Relaxed structures: GaAlPSb

Films of GaAlPSb with (11-20) faces were cut to different thicknesses. Each has the bulk's composition, and bare surfaces. Indices refer to the conventional cell of the ordered crystal (R3m). The in-plane lattice was held at the bulk's, and all atoms relaxed.

GaAlPSb (R3m), relaxed in LDA (CP2K):
{"group": "R3m", "cell": {"a": 4.067, "c": 20.006}, "sites": [["Al", "3a", 0, 0, 0.4922], ["Ga", "3a", 0, 0, 0.0068], ["P", "3a", 0, 0, 0.375], ["Sb", "3a", 0, 0, 0.8761]]}

The (11-20) surface of GaAlPSb (R3m), 4.1 Å film, relaxed in LDA (CP2K):
8
Lattice="7.0694 -0.0043 0 -2.3365 6.6468 0 0 0 15.0513" pbc="T T F"
Sb 3.735 2.361 6.051
P -0.961 5.675 6.534
Ga 5.772 3.481 7.243
Al 3.271 0.105 7.314
Al 2.103 3.429 7.737
Ga 6.94 0.158 7.809
P 0.207 2.351 8.517
Sb 2.567 5.685 9

The (11-20) surface of GaAlPSb (R3m), 6.2 Å film, relaxed in LDA (CP2K):
12
Lattice="7.0694 -0.0043 0 -2.3365 6.6468 0 0 0 17.1026" pbc="T T F"
Sb 3.519 2.568 6.12
P -1.164 5.772 6.468
Al 3.243 0.079 6.848
Ga 5.817 3.487 6.999
P 0.188 2.368 8.551
Al 2.478 3.065 8.551
Sb 2.567 5.693 8.551
Ga -2.016 6.579 8.551
Ga 5.817 3.487 10.104
Al 3.243 0.079 10.255
P -1.164 5.772 10.635
Sb 3.519 2.568 10.982

The (11-20) surface of GaAlPSb (R3m), 8.2 Å film, relaxed in LDA (CP2K):
16
Lattice="7.0694 -0.0043 0 -2.3365 6.6468 0 0 0 19.1539" pbc="T T F"
Sb 3.548 2.545 5.989
P -1.177 5.784 6.595
Al 3.212 0.151 6.977
Ga 5.732 3.491 7.115
Al 2.375 3.145 8.287
P 0.141 2.413 8.58
Ga -2.099 6.64 8.585
Sb 2.496 5.725 8.674
Sb 3.665 2.402 10.48
Ga -0.931 3.317 10.569
P -1.027 5.737 10.574
Al 1.207 6.468 10.867
Ga 6.9 0.167 12.039
Al 2.043 3.474 12.176
P -0.009 2.461 12.559
Sb 2.38 5.869 13.165
